Relaxed structures: BaZn2Sn2

Films of BaZn2Sn2 with (100) faces were cut to different thicknesses. Each has the bulk's composition, and bare surfaces. The in-plane lattice was held at the bulk's, and all atoms relaxed.

BaZn2Sn2 (P4/nmm), relaxed in PBEsol (GPAW):
{"group": "P4/nmm", "origin": 2, "cell": {"a": 4.723, "c": 11.072}, "sites": [["Ba", "2c", 0.25, 0.25, 0.7594], ["Sn", "2b", 0.25, 0.75, 0.5], ["Sn", "2c", 0.25, 0.25, 0.1265], ["Zn", "2a", 0.25, 0.75, 0], ["Zn", "2c", 0.25, 0.25, 0.3655]]}

The (100) surface of BaZn2Sn2 (P4/nmm), 4.7 Å film, relaxed in PBEsol (GPAW):
10
Lattice="11.0721 0 0 0 4.7229 0 0 0 15.3668" pbc="T T F"
Sn 1.304 0 6.313
Ba 8.401 0 6.496
Sn 5.526 2.361 6.562
Zn 3.897 0 6.675
Zn 0.056 2.361 6.678
Zn 11.016 0 8.688
Zn 7.176 2.361 8.692
Sn 5.546 0 8.805
Ba 2.671 2.361 8.871
Sn 9.768 2.361 9.054

The (100) surface of BaZn2Sn2 (P4/nmm), 7.1 Å film, relaxed in PBEsol (GPAW):
15
Lattice="11.0721 0 0 0 4.7229 0 0 0 17.7336" pbc="T T F"
Sn 1.331 0 6.324
Sn 5.553 2.361 6.36
Zn 4.029 0 6.513
Ba 8.314 0 6.51
Zn 0.173 2.361 6.623
Zn 0.147 0 8.867
Sn 5.458 0 8.867
Ba 2.746 2.361 8.867
Zn 6.906 2.361 8.867
Sn 9.626 2.361 8.867
Zn 0.173 2.361 11.111
Zn 4.029 0 11.221
Ba 8.314 0 11.224
Sn 1.331 0 11.409
Sn 5.553 2.361 11.373

The (100) surface of BaZn2Sn2 (P4/nmm), 9.5 Å film, relaxed in PBEsol (GPAW):
20
Lattice="11.0721 0 0 0 4.7229 0 0 0 20.1005" pbc="T T F"
Sn 1.331 0 6.44
Sn 5.534 2.361 6.387
Zn 4.012 0 6.499
Ba 8.366 0 6.529
Zn 0.164 2.361 6.555
Sn 5.469 0 8.82
Zn 6.971 2.361 8.808
Sn 9.646 2.361 8.801
Zn 0.058 0 8.909
Ba 2.721 2.361 8.879
Ba 8.351 0 11.221
Zn 11.014 2.361 11.191
Sn 1.426 0 11.3
Zn 4.101 0 11.292
Sn 5.603 2.361 11.281
Zn 10.908 0 13.545
Ba 2.706 2.361 13.571
Zn 7.06 2.361 13.602
Sn 5.538 0 13.713
Sn 9.741 2.361 13.66
